Crystal record: Ti2ZnSi (Pmmm)

The starting structure is that of TiGa (P4/mmm), with Ga replaced by equal parts of Zn and Si in one ordered arrangement.

Structure relaxed by PBEsol in the program GPAW. Relaxed separately: the machine-learned potential PET-MAD-S 1.6.

Computing times, on virtual CPUs of a shared server
Method | k-points | One run
PBEsol (GPAW) | 14×10×7 | 2 min on 2 CPUs
PET-MAD-S 1.6 | n/a | under 1 s on 1 CPU
One run is the wall time to compute the 4-atom cell from scratch, at fixed geometry with those k-points, plus any analysis of its bands, orbitals and charges, which differs between methods.

The density of states is a broadened average over interpolated bands, and can be 20% or more from the value at the Fermi level itself. The Fermi velocity is from interpolated bands, which at times puts it 10 to 20% too low.

Formation energy (eV/atom): PBEsol gives −0.461, PET-MAD-S 1.6 gives −0.462
Volume per atom (Å³): PBEsol gives 14.39, PET-MAD-S 1.6 gives 14.78
Bulk modulus (GPa): PBEsol gives 140, PET-MAD-S 1.6 gives 123
Density of states at E_F (states/eV per atom): PBEsol gives 0.77
Shear modulus (GPa): PBEsol gives 62, PET-MAD-S 1.6 gives 49
Debye temperature from elasticity (K): PBEsol gives 462, PET-MAD-S 1.6 gives 412
Highest phonon at Γ (cm⁻¹): PBEsol gives 331, PET-MAD-S 1.6 gives 333
Mean Fermi velocity (10⁵ m/s): PBEsol gives 3.0

It has no band gap in PBEsol, and the states at the Fermi level are mainly Ti d. With 18×13×9 k-points in place of 14×10×7, PBEsol gives a mean Fermi velocity of 3.3 × 10⁵ m/s.

At 0 K, PBEsol finds no imaginary vibration at the zone centre.

The crystal is orthorhombic (Pmmm). Its primitive cell in JSON:
{"lattice_angstrom": [[2.7462, 0.0, 0.0], [0.0, 3.8405, 0.0], [0.0, 0.0, 5.4574]], "species": ["Si", "Ti", "Ti", "Zn"], "fractional": [[0.0, 0.0, 0.5], [0.5, 0.5, 0.2536], [0.5, 0.5, 0.7464], [0.0, 0.0, 0.0]]}